Relaxed structures: Nb4As3P

In Nb4As3P, a fraction x of the Nb atoms was replaced by Ta. Every composition used one cell of 8 atoms with 4 of these sites, and the atoms and the lattice relaxed.

Nb4As3P (C2), relaxed in PBE (VASP):
{"group": "C2", "cell": {"a": 4.868, "b": 11.661, "c": 4.867, "beta": 90.31}, "sites": [["As", "2b", 0, 0.4168, 0.5], ["As", "4c", 0.2473, 0.1676, 0.2524], ["Nb", "2a", 0, 0.4977, 0], ["Nb", "2b", 0, 0.997, 0.5], ["Nb", "4c", 0.2439, 0.7521, 0.2442], ["P", "2a", 0, 0.9185, 0]]}

Ta4As3P (C2), relaxed in PBE (VASP):
{"group": "C2", "cell": {"a": 4.857, "b": 11.664, "c": 4.856, "beta": 90.25}, "sites": [["As", "2b", 0, 0.4164, 0.5], ["As", "4c", 0.2469, 0.1673, 0.2528], ["P", "2a", 0, 0.9185, 0], ["Ta", "2a", 0, 0.498, 0], ["Ta", "2b", 0, 0.997, 0.5], ["Ta", "4c", 0.2434, 0.7525, 0.2438]]}
